Relaxed structures: Ru5Ni2Si2Ge2

In Ru5Ni2Si2Ge2, every Ni atom was replaced by Pd, Ir or Pt. Each began in the structure of Ru5Ni2Si2Ge2, and the atoms and the lattice relaxed within its symmetry.

Ru5Ni2Si2Ge2 (P3m1), relaxed in PBEsol (VASP):
{"group": "P3m1", "cell": {"a": 4.073, "c": 10.213}, "sites": [["Ge", "1c", "2/3", "1/3", 0.4764], ["Ge", "1c", "2/3", "1/3", 0.9829], ["Ni", "1b", "1/3", "2/3", 0.1172], ["Ni", "1b", "1/3", "2/3", 0.63], ["Ru", "1a", 0, 0, 0.5409], ["Ru", "1b", "1/3", "2/3", 0.3725], ["Ru", "1b", "1/3", "2/3", 0.8748], ["Ru", "1c", "2/3", "1/3", 0.2181], ["Ru", "1c", "2/3", "1/3", 0.7293], ["Si", "1a", 0, 0, 0.2754], ["Si", "1a", 0, 0, 0.7824]]}

Ru5Pd2Si2Ge2 (P3m1), held on the lattice of Ru5Ni2Si2Ge2, relaxed in PBEsol (VASP):
{"group": "P3m1", "cell": {"a": 4.073, "c": 10.213}, "sites": [["Ge", "1c", "2/3", "1/3", 0.4743], ["Ge", "1c", "2/3", "1/3", 0.9833], ["Pd", "1b", "1/3", "2/3", 0.1159], ["Pd", "1b", "1/3", "2/3", 0.6288], ["Ru", "1a", 0, 0, 0.5275], ["Ru", "1b", "1/3", "2/3", 0.3717], ["Ru", "1b", "1/3", "2/3", 0.8747], ["Ru", "1c", "2/3", "1/3", 0.2229], ["Ru", "1c", "2/3", "1/3", 0.739], ["Si", "1a", 0, 0, 0.281], ["Si", "1a", 0, 0, 0.7808]]}
